Computed properties of KCsMg2As2 (P4mm)

This crystal was derived from KNaMg2As2 (P4mm) by replacing Na by Cs.

The geometry is from r2SCAN (VASP, 520 eV cutoff) under symmetry constraints. Single-point runs followed with the hybrid HSE06 (VASP).

Computing times, on virtual CPUs of a shared AMD EPYC server
Method | k-points | One run
r2SCAN (VASP) | 6×6×3 | not given
r2SCAN+D3(BJ) (GPAW) | 6×6×3 | 2.1 min on 2 CPUs
rMGGAC (VASP) | 6×6×3 | not given
HSE06 (VASP) | 3×3×2 | not given
M06-HF (VASP) | 3×3×2 | not given
One run is the wall time to compute the 6-atom cell from scratch, at fixed geometry with those k-points, plus any analysis of its bands, orbitals and charges, which differs between methods.

For the thermal conductivity, force constants were fitted to randomly displaced supercells, with k-meshes of their own, for the phonons' Boltzmann equation with three-phonon, four-phonon and isotope scattering. The crystal is perfect, ordered and at its 0 K volume, and conduction and scattering by electrons are left out. With r2SCAN or PBEsol, half of about 90 measured crystals came within a fifth and nine in ten within a factor of 2, not counting the softest and most anharmonic, for which no value is given. Where no program gave Born charges under r2SCAN, PBEsol's were used, which in eleven tests changed a value by up to 4%. A random alloy can conduct several times less than an ordered one, and tens of times less if its masses differ widely. A learned potential lacks long-range dipole forces, and is typically 10 to 25% from DFT.

Band gap (eV): r2SCAN gives 1.53, HSE06 gives 1.71
Formation energy (eV/atom): r2SCAN gives −0.833
Volume per atom (Å³): r2SCAN gives 29.55
Mean lattice thermal conductivity at 300 K (W/(m K)): r2SCAN gives 2.60

In r2SCAN the gap is indirect; the valence edge is mainly As p. M06-HF typically makes a semiconductor's gap 4.5 eV too wide. The hybrid M06-HF in the program VASP disagrees on the band gap, giving 5.46 eV. All-electron PBEsol in the program FLEUR disagrees on the band gap, giving 0.95 eV.

At 0 K, r2SCAN finds no imaginary vibration at the zone centre.

The crystal is tetragonal (P4mm). Its primitive cell in POSCAR format:
KCsMg2As2
1.0
4.5825 0 0
0 4.5825 0
0 0 8.4421
Cs Mg K As
1 2 1 2
Direct
0.5 0.5 0.2726
0.5 0 0.6427
0 0.5 0.6427
0 0 0.967
0 0 0.473
0.5 0.5 0.819